Relaxed structures: Mg2Zn2SeTe3

Shear strain was applied to Mg2Zn2SeTe3 between [100] and [001]. The strain is the decrease of the right angle between them, in hundredths of a radian. Indices refer to the conventional cell of the ordered crystal (P-4m2). Only the atoms relaxed in the strained cells.

Mg2Zn2SeTe3 (P-4m2), relaxed in OFR2 (VASP):
{"group": "P-4m2", "cell": {"a": 4.312, "c": 12.341}, "sites": [["Mg", "2g", 0, 0.5, 0.1376], ["Se", "1d", 0, 0, 0.5], ["Te", "1a", 0, 0, 0], ["Te", "2f", 0.5, 0.5, 0.2751], ["Zn", "2g", 0, 0.5, 0.604]]}

Mg2Zn2SeTe3 (P-4m2), relaxed in r2SCAN+SOC (our DFT code):
{"group": "P-4m2", "cell": {"a": 4.352, "c": 12.445}, "sites": [["Mg", "2g", 0, 0.5, 0.1376], ["Se", "1d", 0, 0, 0.5], ["Te", "1a", 0, 0, 0], ["Te", "2f", 0.5, 0.5, 0.2751], ["Zn", "2g", 0, 0.5, 0.6036]]}

Mg2Zn2SeTe3 (P-4m2), relaxed in r2SCAN0 (VASP):
{"group": "P-4m2", "cell": {"a": 4.334, "c": 12.414}, "sites": [["Mg", "2g", 0, 0.5, 0.137], ["Se", "1d", 0, 0, 0.5], ["Te", "1a", 0, 0, 0], ["Te", "2f", 0.5, 0.5, 0.2738], ["Zn", "2g", 0, 0.5, 0.6047]]}

Mg2Zn2SeTe3 (P-4m2), relaxed in LDA (SIESTA):
{"group": "P-4m2", "cell": {"a": 4.303, "c": 12.14}, "sites": [["Mg", "2g", 0, 0.5, 0.1394], ["Se", "1d", 0, 0, 0.5], ["Te", "1a", 0, 0, 0], ["Te", "2f", 0.5, 0.5, 0.2789], ["Zn", "2g", 0, 0.5, 0.6018]]}

Mg2Zn2SeTe3 (P-4m2), +0.75% shear strain between [100] and [001], relaxed in HSE06 (our DFT code):
{"group": "Pm", "cell": {"a": 4.362, "b": 4.362, "c": 12.476, "beta": 90.43}, "sites": [["Mg", "1a", 0.5006, 0, 0.1368], ["Mg", "1b", 0.0029, 0.5, 0.8632], ["Se", "1a", 0.9996, 0, 0.5], ["Te", "1a", 0.9985, 0, 0], ["Te", "1b", 0.4973, 0.5, 0.2735], ["Te", "1b", 0.5007, 0.5, 0.7265], ["Zn", "1a", 0.5013, 0, 0.6046], ["Zn", "1b", 0.9991, 0.5, 0.3954]]}

Mg2Zn2SeTe3 (P-4m2), +0.75% shear strain between [100] and [001], relaxed in PBEsol (VASP):
{"group": "Pm", "cell": {"a": 4.322, "b": 4.322, "c": 12.421, "beta": 90.43}, "sites": [["Mg", "1a", 0.5003, 0, 0.1381], ["Mg", "1b", 0.0037, 0.5, 0.862], ["Se", "1a", 0.9998, 0, 0.5], ["Te", "1a", 0.998, 0, 0], ["Te", "1b", 0.4967, 0.5, 0.2763], ["Te", "1b", 0.5013, 0.5, 0.7237], ["Zn", "1a", 0.5017, 0, 0.6034], ["Zn", "1b", 0.9986, 0.5, 0.3966]]}

Mg2Zn2SeTe3 (P-4m2), +0.75% shear strain between [100] and [001], relaxed in r2SCAN (our DFT code):
{"group": "Pm", "cell": {"a": 4.352, "b": 4.351, "c": 12.444, "beta": 90.43}, "sites": [["Mg", "1a", 0.5006, 0, 0.1376], ["Mg", "1b", 0.0031, 0.5, 0.8624], ["Se", "1a", 0.9996, 0, 0.5], ["Te", "1a", 0.9984, 0, 0], ["Te", "1b", 0.4972, 0.5, 0.2752], ["Te", "1b", 0.5008, 0.5, 0.7248], ["Zn", "1a", 0.5013, 0, 0.6037], ["Zn", "1b", 0.999, 0.5, 0.3963]]}

Mg2Zn2SeTe3 (P-4m2), +0.75% shear strain between [100] and [001], relaxed in OFR2 (VASP):
{"group": "Pm", "cell": {"a": 4.313, "b": 4.313, "c": 12.341, "beta": 90.43}, "sites": [["Mg", "1a", 0.5007, 0, 0.1376], ["Mg", "1b", 0.0041, 0.5, 0.8625], ["Se", "1a", 0.9997, 0, 0.5], ["Te", "1a", 0.9983, 0, 0], ["Te", "1b", 0.496, 0.5, 0.2751], ["Te", "1b", 0.5016, 0.5, 0.7249], ["Zn", "1a", 0.5018, 0, 0.604], ["Zn", "1b", 0.9977, 0.5, 0.396]]}

Mg2Zn2SeTe3 (P-4m2), +0.75% shear strain between [100] and [001], relaxed in r2SCAN+SOC (our DFT code):
{"group": "Pm", "cell": {"a": 4.351, "b": 4.351, "c": 12.446, "beta": 90.43}, "sites": [["Mg", "1a", 0.5006, 0, 0.1376], ["Mg", "1b", 0.003, 0.5, 0.8624], ["Se", "1a", 0.9996, 0, 0.5], ["Te", "1a", 0.9984, 0, 0], ["Te", "1b", 0.4972, 0.5, 0.2751], ["Te", "1b", 0.5008, 0.5, 0.7249], ["Zn", "1a", 0.5013, 0, 0.6036], ["Zn", "1b", 0.999, 0.5, 0.3964]]}

Mg2Zn2SeTe3 (P-4m2), +0.75% shear strain between [100] and [001], relaxed in LDA (SIESTA):
{"group": "Pm", "cell": {"a": 4.302, "b": 4.302, "c": 12.144, "beta": 90.43}, "sites": [["Mg", "1a", 0.502, 0, 0.1394], ["Mg", "1b", 0.0035, 0.5, 0.8606], ["Se", "1a", 0.9996, 0, 0.5], ["Te", "1a", 0.9994, 0, 0], ["Te", "1b", 0.4955, 0.5, 0.2789], ["Te", "1b", 0.5011, 0.5, 0.7211], ["Zn", "1a", 0.5016, 0, 0.6018], ["Zn", "1b", 0.9973, 0.5, 0.3981]]}

Mg2Zn2SeTe3 (P-4m2), +1.5% shear strain between [100] and [001], relaxed in HSE06 (our DFT code):
{"group": "Pm", "cell": {"a": 4.362, "b": 4.362, "c": 12.477, "beta": 90.86}, "sites": [["Mg", "1a", 0.5013, 0, 0.1368], ["Mg", "1b", 0.0057, 0.5, 0.8633], ["Se", "1a", 0.9993, 0, 0.5], ["Te", "1a", 0.997, 0, 0], ["Te", "1b", 0.4946, 0.5, 0.2735], ["Te", "1b", 0.5013, 0.5, 0.7265], ["Zn", "1a", 0.5026, 0, 0.6046], ["Zn", "1b", 0.9981, 0.5, 0.3954]]}

Mg2Zn2SeTe3 (P-4m2), +1.5% shear strain between [100] and [001], relaxed in PBEsol (VASP):
{"group": "Pm", "cell": {"a": 4.322, "b": 4.322, "c": 12.421, "beta": 90.86}, "sites": [["Mg", "1a", 0.5006, 0, 0.1381], ["Mg", "1b", 0.0074, 0.5, 0.862], ["Se", "1a", 0.9995, 0, 0.5], ["Te", "1a", 0.996, 0, 0], ["Te", "1b", 0.4934, 0.5, 0.2762], ["Te", "1b", 0.5027, 0.5, 0.7237], ["Zn", "1a", 0.5033, 0, 0.6034], ["Zn", "1b", 0.9972, 0.5, 0.3966]]}

Mg2Zn2SeTe3 (P-4m2), +1.5% shear strain between [100] and [001], relaxed in r2SCAN (our DFT code):
{"group": "Pm", "cell": {"a": 4.352, "b": 4.351, "c": 12.444, "beta": 90.86}, "sites": [["Mg", "1a", 0.5012, 0, 0.1376], ["Mg", "1b", 0.0062, 0.5, 0.8624], ["Se", "1a", 0.9992, 0, 0.5], ["Te", "1a", 0.9968, 0, 0], ["Te", "1b", 0.4943, 0.5, 0.2751], ["Te", "1b", 0.5017, 0.5, 0.7248], ["Zn", "1a", 0.5027, 0, 0.6037], ["Zn", "1b", 0.9979, 0.5, 0.3963]]}

Mg2Zn2SeTe3 (P-4m2), +1.5% shear strain between [100] and [001], relaxed in OFR2 (VASP):
{"group": "Pm", "cell": {"a": 4.313, "b": 4.313, "c": 12.341, "beta": 90.86}, "sites": [["Mg", "1a", 0.5017, 0, 0.1375], ["Mg", "1b", 0.0067, 0.5, 0.8625], ["Se", "1a", 0.9993, 0, 0.5], ["Te", "1a", 0.997, 0, 0], ["Te", "1b", 0.4932, 0.5, 0.2751], ["Te", "1b", 0.5019, 0.5, 0.7249], ["Zn", "1a", 0.5033, 0, 0.6041], ["Zn", "1b", 0.9968, 0.5, 0.396]]}

Mg2Zn2SeTe3 (P-4m2), +1.5% shear strain between [100] and [001], relaxed in r2SCAN+SOC (our DFT code):
{"group": "Pm", "cell": {"a": 4.352, "b": 4.351, "c": 12.446, "beta": 90.86}, "sites": [["Mg", "1a", 0.5013, 0, 0.1376], ["Mg", "1b", 0.0061, 0.5, 0.8624], ["Se", "1a", 0.9992, 0, 0.5], ["Te", "1a", 0.9969, 0, 0], ["Te", "1b", 0.4943, 0.5, 0.2751], ["Te", "1b", 0.5016, 0.5, 0.7249], ["Zn", "1a", 0.5027, 0, 0.6037], ["Zn", "1b", 0.9979, 0.5, 0.3964]]}

Mg2Zn2SeTe3 (P-4m2), +1.5% shear strain between [100] and [001], relaxed in LDA (SIESTA):
{"group": "Pm", "cell": {"a": 4.302, "b": 4.302, "c": 12.144, "beta": 90.86}, "sites": [["Mg", "1a", 0.5042, 0, 0.1395], ["Mg", "1b", 0.0071, 0.5, 0.8606], ["Se", "1a", 0.9988, 0, 0.5], ["Te", "1a", 0.9991, 0, 0], ["Te", "1b", 0.491, 0.5, 0.2788], ["Te", "1b", 0.5023, 0.5, 0.7211], ["Zn", "1a", 0.5028, 0, 0.6018], ["Zn", "1b", 0.9946, 0.5, 0.3981]]}

Mg2Zn2SeTe3 (P-4m2), +2.25% shear strain between [100] and [001], relaxed in HSE06 (our DFT code):
{"group": "Pm", "cell": {"a": 4.363, "b": 4.362, "c": 12.477, "beta": 91.29}, "sites": [["Mg", "1a", 0.5019, 0, 0.1368], ["Mg", "1b", 0.0086, 0.5, 0.8633], ["Se", "1a", 0.9989, 0, 0.5], ["Te", "1a", 0.9955, 0, 0.9999], ["Te", "1b", 0.4919, 0.5, 0.2734], ["Te", "1b", 0.502, 0.5, 0.7265], ["Zn", "1a", 0.5039, 0, 0.6046], ["Zn", "1b", 0.9972, 0.5, 0.3954]]}

Mg2Zn2SeTe3 (P-4m2), +2.25% shear strain between [100] and [001], relaxed in PBEsol (VASP):
{"group": "Pm", "cell": {"a": 4.322, "b": 4.322, "c": 12.421, "beta": 91.29}, "sites": [["Mg", "1a", 0.5009, 0, 0.1381], ["Mg", "1b", 0.0111, 0.5, 0.862], ["Se", "1a", 0.9991, 0, 0.5], ["Te", "1a", 0.9941, 0, 0.9999], ["Te", "1b", 0.4903, 0.5, 0.2762], ["Te", "1b", 0.504, 0.5, 0.7237], ["Zn", "1a", 0.5047, 0, 0.6034], ["Zn", "1b", 0.996, 0.5, 0.3966]]}

Mg2Zn2SeTe3 (P-4m2), +2.25% shear strain between [100] and [001], relaxed in r2SCAN (our DFT code):
{"group": "Pm", "cell": {"a": 4.352, "b": 4.351, "c": 12.444, "beta": 91.29}, "sites": [["Mg", "1a", 0.5018, 0, 0.1376], ["Mg", "1b", 0.0093, 0.5, 0.8625], ["Se", "1a", 0.9988, 0, 0.5], ["Te", "1a", 0.9952, 0, 0.9999], ["Te", "1b", 0.4915, 0.5, 0.2751], ["Te", "1b", 0.5026, 0.5, 0.7248], ["Zn", "1a", 0.504, 0, 0.6037], ["Zn", "1b", 0.9969, 0.5, 0.3963]]}

Mg2Zn2SeTe3 (P-4m2), +2.25% shear strain between [100] and [001], relaxed in PBEsol+D3(BJ) (GPAW):
{"group": "Pm", "cell": {"a": 4.264, "b": 4.263, "c": 12.288, "beta": 91.29}, "sites": [["Mg", "1a", 0.5003, 0, 0.1383], ["Mg", "1b", 0.0132, 0.5, 0.8619], ["Se", "1a", 0.999, 0, 0.5], ["Te", "1a", 0.9928, 0, 0.9999], ["Te", "1b", 0.489, 0.5, 0.2765], ["Te", "1b", 0.5054, 0.5, 0.7234], ["Zn", "1a", 0.505, 0, 0.6031], ["Zn", "1b", 0.9952, 0.5, 0.397]]}

Mg2Zn2SeTe3 (P-4m2), +2.25% shear strain between [100] and [001], relaxed in OFR2 (VASP):
{"group": "Pm", "cell": {"a": 4.313, "b": 4.313, "c": 12.341, "beta": 91.29}, "sites": [["Mg", "1a", 0.5022, 0, 0.1375], ["Mg", "1b", 0.0089, 0.5, 0.8625], ["Se", "1a", 0.9996, 0, 0.5], ["Te", "1a", 0.9952, 0, 0.9999], ["Te", "1b", 0.4903, 0.5, 0.275], ["Te", "1b", 0.5021, 0.5, 0.7249], ["Zn", "1a", 0.5058, 0, 0.6041], ["Zn", "1b", 0.9958, 0.5, 0.396]]}

Mg2Zn2SeTe3 (P-4m2), +2.25% shear strain between [100] and [001], relaxed in r2SCAN+SOC (our DFT code):
{"group": "Pm", "cell": {"a": 4.352, "b": 4.351, "c": 12.447, "beta": 91.29}, "sites": [["Mg", "1a", 0.5019, 0, 0.1376], ["Mg", "1b", 0.0091, 0.5, 0.8625], ["Se", "1a", 0.9989, 0, 0.5], ["Te", "1a", 0.9953, 0, 0.9999], ["Te", "1b", 0.4915, 0.5, 0.2751], ["Te", "1b", 0.5024, 0.5, 0.7249], ["Zn", "1a", 0.504, 0, 0.6037], ["Zn", "1b", 0.9968, 0.5, 0.3964]]}

Mg2Zn2SeTe3 (P-4m2), +2.25% shear strain between [100] and [001], relaxed in r2SCAN0 (VASP):
{"group": "Pm", "cell": {"a": 4.333, "b": 4.333, "c": 12.413, "beta": 91.29}, "sites": [["Mg", "1a", 0.5026, 0, 0.1369], ["Mg", "1b", 0.0089, 0.5, 0.8631], ["Se", "1a", 0.9972, 0, 0.5], ["Te", "1a", 0.996, 0, 0.9999], ["Te", "1b", 0.4935, 0.5, 0.2737], ["Te", "1b", 0.502, 0.5, 0.7262], ["Zn", "1a", 0.5003, 0, 0.6048], ["Zn", "1b", 0.9995, 0.5, 0.3954]]}

Mg2Zn2SeTe3 (P-4m2), +2.25% shear strain between [100] and [001], relaxed in LDA (SIESTA):
{"group": "Pm", "cell": {"a": 4.303, "b": 4.302, "c": 12.144, "beta": 91.29}, "sites": [["Mg", "1a", 0.506, 0, 0.1395], ["Mg", "1b", 0.0107, 0.5, 0.8607], ["Se", "1a", 0.9981, 0, 0.5], ["Te", "1a", 0.9984, 0, 0], ["Te", "1b", 0.4869, 0.5, 0.2788], ["Te", "1b", 0.5035, 0.5, 0.7211], ["Zn", "1a", 0.5041, 0, 0.6019], ["Zn", "1b", 0.9924, 0.5, 0.3981]]}
